Relaxed structures: Li2BaSrBi2

Films of Li2BaSrBi2 with (11-20) faces were cut to different thicknesses. Each has the bulk's composition, and bare surfaces. The in-plane lattice was held at the bulk's, and all atoms relaxed.

Li2BaSrBi2 (P-3m1), relaxed in PBEsol:
{"group": "P-3m1", "cell": {"a": 4.933, "c": 8.597}, "sites": [["Ba", "1a", 0, 0, 0], ["Bi", "2d", "1/3", "2/3", 0.2642], ["Li", "2d", "1/3", "2/3", 0.7114], ["Sr", "1b", 0, 0, 0.5]]}

Li2BaSrBi2 (P-3m1), relaxed in r2SCAN:
{"group": "P-3m1", "cell": {"a": 4.959, "c": 8.874}, "sites": [["Ba", "1a", 0, 0, 0], ["Bi", "2d", "1/3", "2/3", 0.2635], ["Li", "2d", "1/3", "2/3", 0.7191], ["Sr", "1b", 0, 0, 0.5]]}

The (11-20) surface of Li2BaSrBi2 (P-3m1), 4.9 Å film, relaxed in HSE06:
12
Lattice="8.8478 0 0 0 8.57 0 0 0 15.4667" pbc="T T F"
Sr 4.424 4.285 6.348
Li 3.287 1.016 6.408
Li 5.561 7.554 6.408
Bi 6.353 1.648 6.708
Bi 2.494 6.922 6.708
Ba 0 4.285 7.086
Ba 0 0 8.381
Bi 2.494 2.637 8.758
Bi 6.353 5.933 8.758
Sr 4.424 0 9.119
Li 5.561 3.269 9.058
Li 3.287 5.301 9.058

The (11-20) surface of Li2BaSrBi2 (P-3m1), 4.9 Å film, relaxed in PBEsol:
12
Lattice="8.5951 0 0 0 8.5455 0 0 0 15.4667" pbc="T T F"
Li 3.169 1.025 6.379
Sr 4.298 4.273 6.379
Li 5.426 7.521 6.379
Bi 6.19 1.641 6.712
Bi 2.405 6.905 6.712
Ba 0 4.273 7.033
Ba 0 0 8.434
Bi 2.405 2.632 8.755
Bi 6.19 5.913 8.755
Sr 4.298 0 9.088
Li 5.426 3.248 9.088
Li 3.169 5.297 9.088

The (11-20) surface of Li2BaSrBi2 (P-3m1), 4.9 Å film, relaxed in r2SCAN:
12
Lattice="8.8783 0 0 0 8.5911 0 0 0 15.4667" pbc="T T F"
Li 3.275 1.015 6.381
Sr 4.439 4.296 6.377
Li 5.604 7.577 6.381
Bi 6.379 1.655 6.709
Bi 2.499 6.936 6.709
Ba 0 4.296 7.069
Ba 0 0 8.398
Bi 2.499 2.64 8.758
Bi 6.379 5.951 8.758
Sr 4.439 0 9.089
Li 5.604 3.281 9.085
Li 3.275 5.31 9.085

The (11-20) surface of Li2BaSrBi2 (P-3m1), 7.4 Å film, relaxed in HSE06:
18
Lattice="8.8478 0 0 0 8.57 0 0 0 17.9334" pbc="T T F"
Li 3.391 0.977 6.058
Li 5.457 7.593 6.058
Bi 6.327 1.615 6.391
Bi 2.521 6.955 6.391
Ba 0 4.285 6.54
Sr 4.424 4.285 6.901
Ba 0 0 8.967
Sr 4.424 0 8.967
Bi 2.137 2.822 8.967
Li 6.6 2.781 8.967
Bi 6.711 5.748 8.967
Li 2.247 5.789 8.967
Sr 4.424 4.285 11.032
Ba 0 4.285 11.393
Bi 6.327 1.615 11.542
Bi 2.521 6.955 11.542
Li 3.391 0.977 11.875
Li 5.457 7.593 11.875

The (11-20) surface of Li2BaSrBi2 (P-3m1), 7.4 Å film, relaxed in PBEsol:
18
Lattice="8.5951 0 0 0 8.5455 0 0 0 17.9334" pbc="T T F"
Li 3.246 0.995 6.096
Li 5.349 7.551 6.096
Bi 6.172 1.614 6.421
Bi 2.423 6.932 6.421
Ba 0 4.273 6.507
Sr 4.298 4.273 6.937
Ba 0 0 8.967
Sr 4.298 0 8.967
Bi 2.036 2.81 8.967
Li 6.514 2.79 8.967
Bi 6.559 5.736 8.967
Li 2.081 5.755 8.967
Sr 4.298 4.273 10.997
Ba 0 4.273 11.426
Bi 6.172 1.614 11.512
Bi 2.423 6.932 11.512
Li 3.246 0.995 11.838
Li 5.349 7.551 11.838

The (11-20) surface of Li2BaSrBi2 (P-3m1), 7.4 Å film, relaxed in r2SCAN:
18
Lattice="8.8783 0 0 0 8.5911 0 0 0 17.9334" pbc="T T F"
Li 3.391 0.976 6.039
Li 5.487 7.615 6.039
Bi 6.345 1.623 6.399
Bi 2.534 6.968 6.399
Ba 0 4.296 6.526
Sr 4.439 4.296 6.906
Ba 0 0 8.967
Sr 4.439 0 8.967
Bi 2.144 2.832 8.967
Li 6.634 2.794 8.967
Li 2.244 5.797 8.967
Bi 6.735 5.759 8.967
Sr 4.439 4.296 11.027
Ba 0 4.296 11.407
Bi 6.345 1.623 11.534
Bi 2.534 6.968 11.534
Li 3.391 0.976 11.894
Li 5.487 7.615 11.894

The (11-20) surface of Li2BaSrBi2 (P-3m1), 9.9 Å film, relaxed in HSE06:
24
Lattice="8.8478 0 0 0 8.57 0 0 0 20.4001" pbc="T T F"
Li 3.354 1.033 6.357
Li 5.494 7.537 6.357
Bi 6.304 1.614 6.534
Ba 0 4.285 6.47
Bi 2.544 6.956 6.534
Sr 4.424 4.285 6.97
Ba 0 0 8.462
Bi 2.128 2.796 8.853
Bi 6.72 5.774 8.853
Li 6.853 2.881 9.065
Li 1.995 5.689 9.065
Sr 4.424 0 9.225
Sr 4.424 4.285 11.175
Li 1.995 1.404 11.335
Li 6.853 7.166 11.335
Bi 6.72 1.489 11.547
Bi 2.128 7.081 11.547
Ba 0 4.285 11.939
Sr 4.424 0 13.43
Ba 0 0 13.93
Bi 2.544 2.671 13.866
Bi 6.304 5.899 13.866
Li 5.494 3.252 14.043
Li 3.354 5.318 14.043

The (11-20) surface of Li2BaSrBi2 (P-3m1), 9.9 Å film, relaxed in PBEsol:
24
Lattice="8.5951 0 0 0 8.5455 0 0 0 20.4001" pbc="T T F"
Li 3.223 1.047 6.384
Ba 0 4.273 6.393
Li 5.372 7.499 6.384
Bi 6.127 1.624 6.57
Bi 2.468 6.921 6.57
Sr 4.298 4.273 7.066
Ba 0 0 8.408
Bi 1.991 2.789 8.865
Bi 6.604 5.756 8.865
Li 6.887 2.896 9.08
Li 1.708 5.65 9.08
Sr 4.298 0 9.255
Sr 4.298 4.273 11.145
Li 1.708 1.377 11.321
Li 6.887 7.168 11.321
Bi 6.604 1.484 11.535
Bi 1.991 7.062 11.535
Ba 0 4.273 11.992
Sr 4.298 0 13.334
Bi 2.468 2.648 13.83
Bi 6.127 5.897 13.83
Ba 0 0 14.007
Li 5.372 3.226 14.016
Li 3.223 5.319 14.016

The (11-20) surface of Li2BaSrBi2 (P-3m1), 9.9 Å film, relaxed in r2SCAN:
24
Lattice="8.8783 0 0 0 8.5911 0 0 0 20.4001" pbc="T T F"
Li 3.362 1.031 6.32
Li 5.516 7.56 6.32
Bi 6.324 1.621 6.531
Ba 0 4.296 6.465
Bi 2.554 6.971 6.531
Sr 4.439 4.296 6.971
Ba 0 0 8.459
Bi 2.145 2.804 8.857
Bi 6.734 5.787 8.857
Li 6.866 2.89 9.066
Li 2.012 5.702 9.066
Sr 4.439 0 9.206
Sr 4.439 4.296 11.194
Li 2.012 1.406 11.334
Li 6.866 7.185 11.334
Bi 6.734 1.491 11.544
Bi 2.145 7.1 11.544
Ba 0 4.296 11.941
Sr 4.439 0 13.429
Ba 0 0 13.935
Bi 2.554 2.675 13.87
Bi 6.324 5.916 13.87
Li 5.516 3.264 14.08
Li 3.362 5.327 14.08
